CsKPdBr4 (I-4m2)

CsKPdBr4 was derived from Rb2PdH4 (I4/mmm) by replacing H by Br, then replacing Rb by Cs, then replacing 50% of the Cs by K in an ordered pattern.

Method
Structure relaxed by HSE06 in our DFT code. Relaxed separately: r2SCAN (our DFT code) and the machine-learned potential MACE-MPA-0.

Computing times, on virtual CPUs of a shared AMD EPYC server
Method | k-points | One run
HSE06 (our DFT code) | 5×5×5 | 80 s on 4 CPUs
r2SCAN (our DFT code) | 5×5×5 | 76 s on 1 CPU
rSCAN (GPAW) | 5×5×5 | not given
r2SCAN-L (VASP) | 5×5×5 | not given
DD-PBE0 (our DFT code) | 3×3×3 | 1.8 min on 1 CPU
MACE-MPA-0 | n/a | under 1 s on 1 CPU
One run is the wall time to compute the 7-atom cell from scratch, at fixed geometry with those k-points, plus any analysis of its bands, orbitals and charges, which differs between methods. One run of DD-PBE0 (our DFT code) leaves out the run for its permittivity.

The formation energy's elemental references include the Br2 molecule.

Structure
The crystal is tetragonal (I-4m2). Its primitive cell in POSCAR format:
CsKPdBr4
1.0
-3.8921 3.8921 4.6822
3.8921 -3.8921 4.6822
3.8921 3.8921 -4.6822
Br K Cs Pd
4 1 1 1
Direct
0.2226 0.2226 0.4451
0.7774 0.7774 0.5549
0.2226 0.7774 0
0.7774 0.2226 0
0.75 0.25 0.5
0.25 0.75 0.5
0 0 0

Cs has 8 Br at 3.63 Å; K has 8 Br at 3.63 Å; Pd has 4 Br at 2.45 Å.

Properties
Property | HSE06 | r2SCAN | MACE-MPA-0
Band gap (eV) | 2.90 | 1.67 | n/a
Formation energy (eV/atom) | −1.406 | −1.456 | −1.341
Volume per atom (Å³) | 40.53 | 39.28 | 42.37
Bulk modulus (GPa) | n/a | n/a | 9
Harmonic-mean electron mass (m_e) | n/a | 1.066 | n/a
Harmonic-mean hole mass (m_e) | n/a | 3.32 | n/a

In HSE06 the gap is nearly direct. The hybrid DD-PBE0 in our DFT code disagrees on the band gap, giving 4.61 eV.

Stability
At 0 K, HSE06 finds no imaginary vibration at the zone centre. Its HSE06 energy of mixing from Cs2PdBr4 and K2PdBr4 in the I4/mmm structure is +15 meV/atom.